Relaxed structures: Ir2Ni3Cu3Al8

In Ir2Ni3Cu3Al8, one Cu atom in 6 (next to 8 Al, 1 Cu and 5 Ir) was replaced by Li, Zn or Ag. All runs used one cell of 32 atoms, in which the atoms and the lattice relaxed.

Ir2Ni3Cu3Al8 (P4mm), relaxed in HSE06:
{"group": "P4mm", "cell": {"a": 4.145, "c": 11.899}, "sites": [["Al", "2c", 0, 0.5, 0.0116], ["Al", "2c", 0, 0.5, 0.2447], ["Al", "2c", 0, 0.5, 0.4934], ["Al", "2c", 0, 0.5, 0.7505], ["Cu", "1a", 0, 0, 0.618], ["Cu", "1a", 0, 0, 0.886], ["Cu", "1b", 0.5, 0.5, 0.8784], ["Ir", "1a", 0, 0, 0.3673], ["Ir", "1b", 0.5, 0.5, 0.6272], ["Ni", "1a", 0, 0, 0.1254], ["Ni", "1b", 0.5, 0.5, 0.1227], ["Ni", "1b", 0.5, 0.5, 0.3746]]}

Li substituting for Cu (next to 8 Al, 1 Cu and 5 Ir) in Ir2Ni3Cu3Al8 (P4mm), 1 in 6, relaxed in r2SCAN:
{"group": "I4mm", "cell": {"a": 5.855, "c": 23.717}, "sites": [["Al", "8c", 0.248, 0.248, 0.3764], ["Al", "8c", 0.2496, 0.2496, 0.7471], ["Al", "8c", 0.2498, 0.2498, 0.0048], ["Al", "8c", 0.2499, 0.2499, 0.6219], ["Cu", "2a", 0, 0, 0.3098], ["Cu", "2a", 0, 0, 0.4428], ["Cu", "2a", 0, 0, 0.941], ["Cu", "4b", 0, 0.5, 0.44], ["Ir", "2a", 0, 0, 0.1843], ["Ir", "2a", 0, 0, 0.6841], ["Ir", "4b", 0, 0.5, 0.3133], ["Li", "2a", 0, 0, 0.8109], ["Ni", "2a", 0, 0, 0.0619], ["Ni", "2a", 0, 0, 0.562], ["Ni", "4b", 0, 0.5, 0.062], ["Ni", "4b", 0, 0.5, 0.1858]]}

Li substituting for Cu (next to 8 Al, 1 Cu and 5 Ir) in Ir2Ni3Cu3Al8 (P4mm), 1 in 6, relaxed in PBEsol:
{"group": "I4mm", "cell": {"a": 5.85, "c": 23.698}, "sites": [["Al", "8c", 0.248, 0.248, 0.3764], ["Al", "8c", 0.2493, 0.2493, 0.7471], ["Al", "8c", 0.2497, 0.2497, 0.0048], ["Al", "8c", 0.25, 0.25, 0.122], ["Cu", "2a", 0, 0, 0.3094], ["Cu", "2a", 0, 0, 0.4428], ["Cu", "2a", 0, 0, 0.941], ["Cu", "4b", 0, 0.5, 0.44], ["Ir", "2a", 0, 0, 0.1844], ["Ir", "2a", 0, 0, 0.684], ["Ir", "4b", 0, 0.5, 0.3133], ["Li", "2a", 0, 0, 0.8109], ["Ni", "2a", 0, 0, 0.062], ["Ni", "2a", 0, 0, 0.562], ["Ni", "4b", 0, 0.5, 0.0619], ["Ni", "4b", 0, 0.5, 0.1858]]}

Li substituting for Cu (next to 8 Al, 1 Cu and 5 Ir) in Ir2Ni3Cu3Al8 (P4mm), 1 in 6, relaxed in HSE06:
{"group": "I4mm", "cell": {"a": 5.866, "c": 23.777}, "sites": [["Al", "8c", 0.2487, 0.2487, 0.3751], ["Al", "8c", 0.249, 0.249, 0.7468], ["Al", "8c", 0.2499, 0.2499, 0.0059], ["Al", "8c", 0.25, 0.25, 0.1225], ["Cu", "2a", 0, 0, 0.3081], ["Cu", "2a", 0, 0, 0.4433], ["Cu", "2a", 0, 0, 0.9418], ["Cu", "4b", 0, 0.5, 0.4393], ["Ir", "2a", 0, 0, 0.1841], ["Ir", "2a", 0, 0, 0.6837], ["Ir", "4b", 0, 0.5, 0.3134], ["Li", "2a", 0, 0, 0.8097], ["Ni", "2a", 0, 0, 0.0626], ["Ni", "2a", 0, 0, 0.5627], ["Ni", "4b", 0, 0.5, 0.0619], ["Ni", "4b", 0, 0.5, 0.1869]]}

Zn substituting for Cu (next to 8 Al, 1 Cu and 5 Ir) in Ir2Ni3Cu3Al8 (P4mm), 1 in 6, relaxed in r2SCAN:
{"group": "I4mm", "cell": {"a": 5.833, "c": 24.002}, "sites": [["Al", "8c", 0.2456, 0.2456, 0.2457], ["Al", "8c", 0.2465, 0.2465, 0.3778], ["Al", "8c", 0.2485, 0.2485, 0.6214], ["Al", "8c", 0.2495, 0.2495, 0.0052], ["Cu", "2a", 0, 0, 0.3115], ["Cu", "2a", 0, 0, 0.4437], ["Cu", "2a", 0, 0, 0.9423], ["Cu", "4b", 0, 0.5, 0.4407], ["Ir", "2a", 0, 0, 0.1821], ["Ir", "2a", 0, 0, 0.685], ["Ir", "4b", 0, 0.5, 0.3136], ["Ni", "2a", 0, 0, 0.0618], ["Ni", "2a", 0, 0, 0.5616], ["Ni", "4b", 0, 0.5, 0.0616], ["Ni", "4b", 0, 0.5, 0.1848], ["Zn", "2a", 0, 0, 0.8103]]}

Zn substituting for Cu (next to 8 Al, 1 Cu and 5 Ir) in Ir2Ni3Cu3Al8 (P4mm), 1 in 6, relaxed in PBEsol:
{"group": "I4mm", "cell": {"a": 5.825, "c": 24.003}, "sites": [["Al", "8c", 0.2455, 0.2455, 0.2456], ["Al", "8c", 0.2465, 0.2465, 0.3778], ["Al", "8c", 0.2484, 0.2484, 0.6214], ["Al", "8c", 0.2495, 0.2495, 0.0052], ["Cu", "2a", 0, 0, 0.3115], ["Cu", "2a", 0, 0, 0.4438], ["Cu", "2a", 0, 0, 0.9423], ["Cu", "4b", 0, 0.5, 0.4406], ["Ir", "2a", 0, 0, 0.1819], ["Ir", "2a", 0, 0, 0.685], ["Ir", "4b", 0, 0.5, 0.3137], ["Ni", "2a", 0, 0, 0.0619], ["Ni", "2a", 0, 0, 0.5616], ["Ni", "4b", 0, 0.5, 0.0616], ["Ni", "4b", 0, 0.5, 0.1848], ["Zn", "2a", 0, 0, 0.8102]]}

Zn substituting for Cu (next to 8 Al, 1 Cu and 5 Ir) in Ir2Ni3Cu3Al8 (P4mm), 1 in 6, relaxed in HSE06:
{"group": "I4mm", "cell": {"a": 5.846, "c": 24.076}, "sites": [["Al", "8c", 0.2454, 0.2454, 0.245], ["Al", "8c", 0.2461, 0.2461, 0.3768], ["Al", "8c", 0.2486, 0.2486, 0.6219], ["Al", "8c", 0.2496, 0.2496, 0.0064], ["Cu", "2a", 0, 0, 0.3096], ["Cu", "2a", 0, 0, 0.4444], ["Cu", "2a", 0, 0, 0.9431], ["Cu", "4b", 0, 0.5, 0.4401], ["Ir", "2a", 0, 0, 0.1817], ["Ir", "2a", 0, 0, 0.6849], ["Ir", "4b", 0, 0.5, 0.3141], ["Ni", "2a", 0, 0, 0.0625], ["Ni", "2a", 0, 0, 0.5626], ["Ni", "4b", 0, 0.5, 0.0612], ["Ni", "4b", 0, 0.5, 0.1857], ["Zn", "2a", 0, 0, 0.8088]]}

Ag substituting for Cu (next to 8 Al, 1 Cu and 5 Ir) in Ir2Ni3Cu3Al8 (P4mm), 1 in 6, relaxed in r2SCAN:
{"group": "I4mm", "cell": {"a": 5.875, "c": 23.835}, "sites": [["Ag", "2a", 0, 0, 0.8138], ["Al", "8c", 0.2408, 0.2408, 0.378], ["Al", "8c", 0.247, 0.247, 0.2454], ["Al", "8c", 0.248, 0.248, 0.0051], ["Al", "8c", 0.2493, 0.2493, 0.6214], ["Cu", "2a", 0, 0, 0.3086], ["Cu", "2a", 0, 0, 0.4454], ["Cu", "2a", 0, 0, 0.9416], ["Cu", "4b", 0, 0.5, 0.4406], ["Ir", "2a", 0, 0, 0.1826], ["Ir", "2a", 0, 0, 0.6833], ["Ir", "4b", 0, 0.5, 0.3135], ["Ni", "2a", 0, 0, 0.0626], ["Ni", "2a", 0, 0, 0.561], ["Ni", "4b", 0, 0.5, 0.0615], ["Ni", "4b", 0, 0.5, 0.1851]]}

Ag substituting for Cu (next to 8 Al, 1 Cu and 5 Ir) in Ir2Ni3Cu3Al8 (P4mm), 1 in 6, relaxed in PBEsol:
{"group": "I4mm", "cell": {"a": 5.866, "c": 23.831}, "sites": [["Ag", "2a", 0, 0, 0.8135], ["Al", "8c", 0.2411, 0.2411, 0.378], ["Al", "8c", 0.2471, 0.2471, 0.2454], ["Al", "8c", 0.2479, 0.2479, 0.0051], ["Al", "8c", 0.2493, 0.2493, 0.6214], ["Cu", "2a", 0, 0, 0.3084], ["Cu", "2a", 0, 0, 0.4455], ["Cu", "2a", 0, 0, 0.9415], ["Cu", "4b", 0, 0.5, 0.4406], ["Ir", "2a", 0, 0, 0.1826], ["Ir", "2a", 0, 0, 0.6834], ["Ir", "4b", 0, 0.5, 0.3136], ["Ni", "2a", 0, 0, 0.0627], ["Ni", "2a", 0, 0, 0.561], ["Ni", "4b", 0, 0.5, 0.0614], ["Ni", "4b", 0, 0.5, 0.1852]]}

Ag substituting for Cu (next to 8 Al, 1 Cu and 5 Ir) in Ir2Ni3Cu3Al8 (P4mm), 1 in 6, relaxed in HSE06:
{"group": "I4mm", "cell": {"a": 5.888, "c": 23.89}, "sites": [["Ag", "2a", 0, 0, 0.8121], ["Al", "8c", 0.241, 0.241, 0.3768], ["Al", "8c", 0.2472, 0.2472, 0.245], ["Al", "8c", 0.2481, 0.2481, 0.0061], ["Al", "8c", 0.2496, 0.2496, 0.6219], ["Cu", "2a", 0, 0, 0.3069], ["Cu", "2a", 0, 0, 0.4458], ["Cu", "2a", 0, 0, 0.9424], ["Cu", "4b", 0, 0.5, 0.44], ["Ir", "2a", 0, 0, 0.1825], ["Ir", "2a", 0, 0, 0.6828], ["Ir", "4b", 0, 0.5, 0.314], ["Ni", "2a", 0, 0, 0.0634], ["Ni", "2a", 0, 0, 0.5618], ["Ni", "4b", 0, 0.5, 0.061], ["Ni", "4b", 0, 0.5, 0.1864]]}
